Relaxed structures: Ag5Pb2O6

One point defect at a time was put into Ag5Pb2O6: O interstitial; He interstitial. The perfect cell has 39 atoms. Its lattice was held, and the atoms relaxed.

A neutral O interstitial in Ag5Pb2O6 (P-31m), 39-atom cell, relaxed in r2SCAN:
40
Lattice="5.9453 0 6.468 -2.9727 5.1488 6.468 -2.9727 -5.1488 6.468" pbc="T T T"
Ag 0.14 0 3.249
O -1.093 -1.958 3.397
O -1.093 1.958 3.397
O 2.514 0 3.503
O -1.827 -3.181 5.796
O -1.827 3.181 5.796
O 1.158 -1.965 5.869
O -2.201 0 5.855
O 3.604 0 5.94
O 1.158 1.965 5.869
Ag 0.05 0 6.35
Ag 5.629 0 6.527
Ag -1.446 -2.692 7.878
Ag 1.509 -2.513 7.89
Ag -2.848 0 7.882
Ag 2.944 0 7.941
Ag 1.509 2.513 7.89
Ag -1.446 2.692 7.878
Ag -0.024 0 9.254
O 1.888 -3.154 9.882
O -1.104 -1.955 9.884
O -3.665 0 9.85
O 2.241 0 9.932
O -1.104 1.955 9.884
O 1.888 3.154 9.882
Pb 0.044 -3.399 11.123
Pb -2.953 -1.704 11.106
Pb 3.03 -1.717 11.11
Pb -2.953 1.704 11.106
Pb 3.03 1.717 11.11
Pb 0.044 3.399 11.123
O -2.094 0 12.216
O 1.174 -1.942 12.343
O 1.174 1.942 12.343
Ag 0.085 0 12.951
O -4.708 0 14.268
Ag 1.521 -2.544 14.351
Ag -2.528 0 14.376
Ag 1.521 2.544 14.351
Ag 0.03 0 15.803

A neutral O interstitial in Ag5Pb2O6 (P-31m), 39-atom cell, relaxed in PBEsol:
40
Lattice="5.9139 0 6.4278 -2.9569 5.1216 6.4278 -2.9569 -5.1216 6.4278" pbc="T T T"
O 1.228 0 1.341
Ag 0.153 0 3.24
O -1.074 -1.924 3.369
O -1.074 1.924 3.369
O 2.487 0 3.456
O -1.828 -3.177 5.798
O 1.151 -1.944 5.848
O -2.178 0 5.845
O 1.151 1.944 5.848
O -1.828 3.177 5.798
O 3.603 0 5.903
Ag 0.053 0 6.273
Ag 5.576 0 6.552
Ag -1.42 -2.607 7.813
Ag 1.514 -2.508 7.84
Ag -2.868 0 7.838
Ag 1.514 2.508 7.84
Ag -1.42 2.607 7.813
Ag 2.906 0 7.877
Ag -0.013 0 9.099
O 1.897 -3.157 9.807
O -1.09 -1.916 9.799
O -3.68 0 9.786
O 2.208 0 9.848
O -1.09 1.916 9.799
O 1.897 3.157 9.807
Pb 0.049 -3.37 11.046
Pb -2.939 -1.695 11.042
Pb 3.013 -1.704 11.045
Pb -2.939 1.695 11.042
Pb 3.013 1.704 11.045
Pb 0.049 3.37 11.046
O -2.071 0 12.182
O 1.163 -1.913 12.292
O 1.163 1.913 12.292
Ag 0.085 0 12.889
Ag 1.514 -2.536 14.27
Ag -2.539 0 14.29
Ag 1.514 2.536 14.27
Ag 0.023 0 15.658

A neutral He interstitial in Ag5Pb2O6 (P-31m), 39-atom cell, relaxed in r2SCAN:
40
Lattice="5.9453 0 6.468 -2.9727 5.1488 6.468 -2.9727 -5.1488 6.468" pbc="T T T"
Ag -0.074 0 0.185
Ag -0.074 0 3.024
O -1.202 -1.953 3.414
O 2.181 0 3.414
O -1.202 1.953 3.414
O -1.931 -3.217 5.878
O 1.053 -1.953 5.888
O -2.329 0 5.888
O 3.64 0 5.878
O 1.053 1.953 5.888
O -1.931 3.216 5.878
Ag -0.074 0 6.28
Ag -1.561 -2.575 7.885
Ag 1.372 -2.505 7.905
Ag -2.967 0 7.905
Ag 2.899 0 7.885
Ag 1.373 2.506 7.905
Ag -1.561 2.575 7.885
Ag -0.074 0 9.121
O 1.761 -3.178 9.87
O -1.19 -1.933 9.892
O -3.744 0 9.87
O 2.158 0 9.892
O -1.191 1.933 9.892
O 1.761 3.178 9.87
Pb -0.071 -3.431 11.119
Pb -3.047 -1.712 11.119
Pb 2.895 -1.718 11.119
Pb -3.047 1.712 11.119
Pb 2.895 1.718 11.119
Pb -0.071 3.43 11.119
Ag -0.074 0 11.97
O 1.063 -1.97 12.368
O -2.35 0 12.368
O 1.063 1.97 12.368
Ag 1.451 -2.642 14.333
Ag -3.125 0 14.333
Ag 1.451 2.642 14.333
He -0.074 0.001 14.356
Ag -0.074 0 16.741

A neutral He interstitial in Ag5Pb2O6 (P-31m), 39-atom cell, relaxed in PBEsol:
40
Lattice="5.9139 0 6.4278 -2.9569 5.1216 6.4278 -2.9569 -5.1216 6.4278" pbc="T T T"
Ag -0.074 0 0.181
Ag -0.074 0 2.98
O -1.186 -1.927 3.373
O 2.151 0 3.373
O -1.187 1.927 3.373
O -1.927 -3.21 5.86
O 1.038 -1.927 5.871
O -2.299 0 5.871
O 3.632 0 5.86
O 1.039 1.927 5.871
O -1.927 3.209 5.86
Ag -0.074 0 6.266
Ag -1.553 -2.561 7.836
Ag 2.883 0 7.836
Ag -1.552 2.561 7.836
Ag 1.355 -2.476 7.864
Ag -2.933 0 7.864
Ag 1.356 2.476 7.864
Ag -0.074 0 9.066
O 1.761 -3.178 9.792
O -1.178 -1.912 9.812
O -3.744 0 9.792
O 2.134 0 9.812
O -1.178 1.912 9.812
O 1.761 3.178 9.792
Pb -0.071 -3.413 11.05
Pb -3.031 -1.704 11.05
Pb 2.88 -1.709 11.05
Pb -3.031 1.704 11.05
Pb 2.88 1.709 11.05
Pb -0.071 3.413 11.05
Ag -0.074 0 11.894
O 1.048 -1.943 12.308
O -2.318 0 12.308
O 1.048 1.943 12.308
Ag 1.453 -2.645 14.236
Ag -3.128 0 14.236
Ag 1.454 2.646 14.236
He -0.073 0.001 14.266
Ag -0.074 0 16.637
